Tetragonal Mn2CuGe from first principles

This crystal was derived from Ti2CuSn (P4/mmm) by replacing Sn by Ge, then replacing Ti by Mn.

Our DFT code relaxed the cell in r2SCAN, with our DFT code's soft PAW datasets, plane waves to 500 eV, Gaussian smearing of 0.1 eV. A copy was also relaxed with the hybrid HSE06 (our DFT code), PBEsol (our DFT code) and the machine-learned potential MACE-MPA-0.

Computing times, on virtual CPUs of a shared AMD EPYC server
Method | k-points | One run
r2SCAN (our DFT code) | 9×9×10 | 48 s on 1 CPU
PBEsol (our DFT code) | 9×9×10 | 35 s on 1 CPU
r2SCAN+SOC (VASP) | 9×9×10 | not given
rSCAN (GPAW) | 9×9×10 | not given
HSE06 (our DFT code) | 7×7×8 | 44 s on 4 CPUs
HSEsol (our DFT code) | 7×7×8 | 43 s on 4 CPUs
MACE-MPA-0 | n/a | under 1 s on 1 CPU
One run is the wall time to compute the 4-atom cell from scratch, at fixed geometry with those k-points, plus any analysis of its bands, orbitals and charges, which differs between methods.

r2SCAN tends to overstate a metal's moments. The formation energy's elemental references include antiferromagnetic fcc Mn. HSE06 tends to make a metal's bands too wide and its moments too large, so a GGA is often nearer to measurement. The density of states is a broadened average over interpolated bands, and can be 20% or more from the value at the Fermi level itself. Bulk Mn2CuGe was computed with parallel spins. At its relaxed geometry under PBEsol, the lower of two antiparallel starts ends about 75 meV per magnetic atom higher, and no other order was tried. That test may not hold for r2SCAN, which finds much larger moments.

{"space_group": "P4/mmm (No. 123)", "abc_angstrom": [3.768, 3.768, 3.692], "angles": [90, 90, 90], "sites": [["Mn", "2e", 0, 0.5, 0.5], ["Cu", "1a", 0, 0, 0], ["Ge", "1c", 0.5, 0.5, 0]]}

Property | r2SCAN | HSE06 | PBEsol | MACE-MPA-0
Formation energy (eV/atom) | −0.082 | n/a | −0.024 | −0.042
Spin moment per atom (μB) | 1.58 | 2.13 | 1.24 | n/a
Volume per atom (Å³) | 13.11 | n/a | 12.14 | 12.95
Bulk modulus (GPa) | n/a | n/a | 171 | 128
Density of states at E_F (states/eV per atom) | 0.65 | 0.21 | 0.48 | n/a
Shear modulus (GPa) | n/a | n/a | 85 | 64

It has no band gap in r2SCAN, and the states at the Fermi level are mainly Mn d. It has none in HSE06 or HSEsol either.

At 0 K, r2SCAN finds no imaginary vibration at the zone centre.